Relaxed structures: Sc2PCl

Hydrostatic pressure was applied to Sc2PCl. The atoms and the lattice relaxed at each pressure.

Sc2PCl (Fmmm), unstable to distortion according to a learned potential, relaxed in PBEsol (GPAW):
{"group": "Fmmm", "cell": {"a": 6.953, "b": 7.365, "c": 12.062}, "sites": [["Cl", "8h", 0, 0.2016, 0], ["P", "8i", 0, 0, 0.3132], ["Sc", "8f", 0.25, 0.25, 0.25], ["Sc", "8g", 0.2068, 0, 0.5]]}

Sc2PCl (Fmmm), unstable to distortion according to a learned potential, relaxed in LDA (SIESTA):
{"group": "Fmmm", "cell": {"a": 6.889, "b": 7.365, "c": 11.77}, "sites": [["Cl", "8h", 0, 0.2027, 0], ["P", "8i", 0, 0, 0.3102], ["Sc", "8f", 0.25, 0.25, 0.25], ["Sc", "8g", 0.2081, 0, 0.5]]}

Sc2PCl (Fmmm), at 3 GPa, relaxed in r2SCAN (VASP):
{"group": "Fmmm", "cell": {"a": 6.94, "b": 7.456, "c": 12.015}, "sites": [["Cl", "8h", 0, 0.2007, 0], ["P", "8i", 0, 0, 0.3125], ["Sc", "8f", 0.25, 0.25, 0.25], ["Sc", "8g", 0.2064, 0, 0.5]]}

Sc2PCl (Fmmm), at 3 GPa, relaxed in PBEsol (GPAW):
{"group": "Fmmm", "cell": {"a": 6.9, "b": 7.345, "c": 11.649}, "sites": [["Cl", "8h", 0, 0.2025, 0], ["P", "8i", 0, 0, 0.3092], ["Sc", "8f", 0.25, 0.25, 0.25], ["Sc", "8g", 0.208, 0, 0.5]]}

Sc2PCl (Fmmm), at 3 GPa, relaxed in LDA (SIESTA):
{"group": "Fmmm", "cell": {"a": 6.834, "b": 7.345, "c": 11.405}, "sites": [["Cl", "8h", 0, 0.2038, 0], ["P", "8i", 0, 0, 0.3063], ["Sc", "8f", 0.25, 0.25, 0.25], ["Sc", "8g", 0.2092, 0, 0.5]]}

Sc2PCl (Fmmm), at 6 GPa, relaxed in r2SCAN (VASP):
{"group": "Fmmm", "cell": {"a": 6.889, "b": 7.435, "c": 11.65}, "sites": [["Cl", "8h", 0, 0.2016, 0], ["P", "8i", 0, 0, 0.309], ["Sc", "8f", 0.25, 0.25, 0.25], ["Sc", "8g", 0.2075, 0, 0.5]]}

Sc2PCl (Fmmm), at 6 GPa, relaxed in PBEsol (GPAW):
{"group": "Fmmm", "cell": {"a": 6.845, "b": 7.334, "c": 11.302}, "sites": [["Cl", "8h", 0, 0.2038, 0], ["P", "8i", 0, 0, 0.3053], ["Sc", "8f", 0.25, 0.25, 0.25], ["Sc", "8g", 0.2092, 0, 0.5]]}

Sc2PCl (Fmmm), at 6 GPa, relaxed in LDA (SIESTA):
{"group": "Fmmm", "cell": {"a": 6.78, "b": 7.336, "c": 11.095}, "sites": [["Cl", "8h", 0, 0.2051, 0], ["P", "8i", 0, 0, 0.3026], ["Sc", "8f", 0.25, 0.25, 0.25], ["Sc", "8g", 0.2104, 0, 0.5]]}

Sc2PCl (Fmmm), at 9 GPa, relaxed in r2SCAN (VASP):
{"group": "Fmmm", "cell": {"a": 6.838, "b": 7.425, "c": 11.34}, "sites": [["Cl", "8h", 0, 0.2028, 0], ["P", "8i", 0, 0, 0.3056], ["Sc", "8f", 0.25, 0.25, 0.25], ["Sc", "8g", 0.2088, 0, 0.5]]}

Sc2PCl (Fmmm), at 9 GPa, relaxed in PBEsol (GPAW):
{"group": "Fmmm", "cell": {"a": 6.789, "b": 7.335, "c": 10.996}, "sites": [["Cl", "8h", 0, 0.2054, 0], ["P", "8i", 0, 0, 0.3015], ["Sc", "8f", 0.25, 0.25, 0.25], ["Sc", "8g", 0.2106, 0, 0.5]]}

Sc2PCl (Fmmm), at 9 GPa, relaxed in LDA (SIESTA):
{"group": "Fmmm", "cell": {"a": 6.721, "b": 7.341, "c": 10.817}, "sites": [["Cl", "8h", 0, 0.2069, 0], ["P", "8i", 0, 0, 0.299], ["Sc", "8f", 0.25, 0.25, 0.25], ["Sc", "8g", 0.2119, 0, 0.5]]}
